Relaxed structures: In3GaAs2Sb2

One point defect at a time was put into In3GaAs2Sb2: In vacancy (next to 4 As); Ga-on-In antisite (next to 4 As); Sb vacancy. The perfect cell has 32 atoms. Its lattice was held, and the atoms relaxed.

A neutral In vacancy (next to 4 As) in In3GaAs2Sb2 (P-4m2), 32-atom cell, relaxed in PBE (VASP):
{"group": "I-4m2", "cell": {"a": 8.929, "c": 25.219}, "sites": [["As", "8i", 0, 0.2472, 0.6899], ["As", "8i", 0, 0.2732, 0.1992], ["Ga", "2a", 0, 0, 0], ["Ga", "2b", 0, 0, 0.5], ["Ga", "4f", 0, 0.5, 0.501], ["In", "2d", 0, 0.5, 0.75], ["In", "4e", 0, 0, 0.245], ["In", "16j", 0.2385, 0.2504, 0.1354], ["Sb", "8i", 0, 0.2485, 0.9381], ["Sb", "8i", 0, 0.2506, 0.4388]]}

A neutral Ga-on-In antisite (next to 4 As) in In3GaAs2Sb2 (P-4m2), 32-atom cell, relaxed in PBE (VASP):
{"group": "I-4m2", "cell": {"a": 8.929, "c": 25.219}, "sites": [["As", "8i", 0, 0.2498, 0.6896], ["As", "8i", 0, 0.2612, 0.1935], ["Ga", "2a", 0, 0, 0], ["Ga", "2b", 0, 0, 0.5], ["Ga", "2c", 0, 0.5, 0.25], ["Ga", "4f", 0, 0.5, 0.5023], ["In", "2d", 0, 0.5, 0.75], ["In", "4e", 0, 0, 0.2504], ["In", "16j", 0.2467, 0.2533, 0.1308], ["Sb", "8i", 0, 0.2471, 0.9378], ["Sb", "8i", 0, 0.2516, 0.4404]]}

A neutral Sb vacancy in In3GaAs2Sb2 (P-4m2), 32-atom cell, relaxed in PBE (VASP):
{"group": "Imm2", "cell": {"a": 8.929, "b": 8.929, "c": 25.219}, "sites": [["As", "2a", 0, 0, 0.0558], ["As", "2a", 0, 0, 0.5611], ["As", "2b", 0, 0.5, 0.0614], ["As", "2b", 0, 0.5, 0.562], ["As", "8e", 0.2457, 0.2433, 0.4384], ["Ga", "4d", 0, 0.2579, 0.7546], ["Ga", "4d", 0, 0.2742, 0.2457], ["In", "4c", 0.1935, 0, 0.3722], ["In", "4c", 0.2439, 0, 0.1188], ["In", "4c", 0.2448, 0, 0.8831], ["In", "4c", 0.2498, 0.5, 0.1217], ["In", "4d", 0, 0.2526, 0.5006], ["In", "4d", 0, 0.2578, 0.9971], ["Sb", "2a", 0, 0, 0.8111], ["Sb", "2b", 0, 0.5, 0.315], ["Sb", "2b", 0, 0.5, 0.8182], ["Sb", "8e", 0.2458, 0.2542, 0.691]]}
